Computed properties of TiRuNiSi3 (R3m)

This crystal was modelled from WRuNiSi3 (R3m; itself made from NiSi2 by substitution) by replacing W by Ti.

Method
The geometry is from r2SCAN (VASP, 500 eV cutoff) under symmetry constraints. Single-point runs followed with the hybrid HSE06 (VASP). Values from the machine-learned potential PET-OMat-S follow a separate relaxation.

Computing times, on virtual CPUs of a shared AMD EPYC server
Method | k-points | One run
r2SCAN (VASP) | 11×11×11 | not given
r2SCAN (GPAW) | 11×11×11 | 9.7 min on 8 CPUs
HSE06 (VASP) | 10×10×10 | not given
PET-OMat-S | n/a | under 1 s on 1 CPU
One run is the wall time to compute the 6-atom cell from scratch, at fixed geometry with those k-points, plus any analysis of its bands, orbitals and charges, which differs between methods. HSE06 (VASP) takes its exact exchange from every second k-point along each axis.

A machine-learned potential finds that this structure, once disturbed, distorts and gains at least 17 meV per atom. The properties listed below are for a state with no moment on Ni. HSE06 tends to make a metal's bands too wide and its moments too large, so a GGA is often nearer to measurement. The density of states is a broadened average over interpolated bands, and can be 20% or more from the value at the Fermi level itself.

Structure
The crystal is trigonal (R3m). Its primitive cell in JSON:
{"lattice_angstrom": [[-3.8652, 0.0, 0.0], [1.9326, -3.3473, 0.0], [1.9326, 1.1158, 6.7948]], "species": ["Si", "Si", "Si", "Ni", "Ru", "Ti"], "fractional": [[0.7629, 0.3815, 0.1444], [0.752, 0.876, 0.6279], [0.2302, 0.6151, 0.8454], [0.0055, 0.5027, 0.5082], [0.9969, 0.9985, 0.9954], [0.2525, 0.1263, 0.3788]]}

Properties
Formation energy (eV/atom): r2SCAN gives −0.486, PET-OMat-S gives −0.466
Volume per atom (Å³): r2SCAN gives 14.65, PET-OMat-S gives 14.88
Bulk modulus (GPa): PET-OMat-S gives 160
Density of states at E_F (states/eV per atom): r2SCAN gives 0.42, HSE06 gives 0.33

It has no band gap in r2SCAN, and the states at the Fermi level are mainly Ru d and Ti d. It has none in HSE06 either.

Stability
At 0 K, PET-OMat-S finds it unstable, with imaginary vibration in a supercell of 24 atoms (down to 145i cm⁻¹).